Co2Ir2GeSi3 (Pm)

This crystal was built from Co2Ni2GeSi3 (Pm; itself made from NiSi by substitution) by replacing Ni by Ir.

Method
PBEsol: plane-wave DFT (VASP), gave the structure
SevenNet-l3i5: machine-learned potential, relaxed for itself
LAK: meta-GGA DFT (VASP), at the PBEsol geometry

Computing times, on virtual CPUs of a shared server
Method | k-points | One run
PBEsol (VASP) | 7×11×6 | 1.8 min on 4 CPUs
LAK (VASP) | 7×11×6 | 7.4 min on 6 CPUs
SevenNet-l3i5 | n/a | under 1 s on 1 CPU
One run is the wall time to compute the 8-atom cell from scratch, at fixed geometry with those k-points, plus any analysis of its bands, orbitals and charges, which differs between methods.

The density of states is a broadened average over interpolated bands, and can be 20% or more from the value at the Fermi level itself. The properties listed below are for a state with no moment on Co.

Properties
Method | Formation energy (eV/atom) | Volume per atom (Å³) | Bulk modulus (GPa) | Density of states at E_F (states/eV per atom)
PBEsol | −0.600 | 12.83 | n/a | 0.37
SevenNet-l3i5 | −0.528 | 13.34 | 165 | n/a
LAK | n/a | n/a | n/a | 0.17

It has no band gap in PBEsol, and the states at the Fermi level are mainly Co d and Ir d.

Stability
At 0 K, SevenNet-l3i5 finds no imaginary vibration in a supercell of 16 atoms.

Structure
The crystal is monoclinic (Pm). Its primitive cell in fractional coordinates:
a, b, c = 5.504, 3.017, 6.182 Å; α, β, γ = 90°, 89.97°, 90°
Si 0.186 0 0.4592
Si 0.3139 0.5 0.9216
Si 0.6857 0 0.0381
Co 0.4984 0 0.7071
Co 0.0125 0 0.8011
Ir 0.4944 0.5 0.3015
Ir 0.9989 0.5 0.1895
Ge 0.8101 0.5 0.5818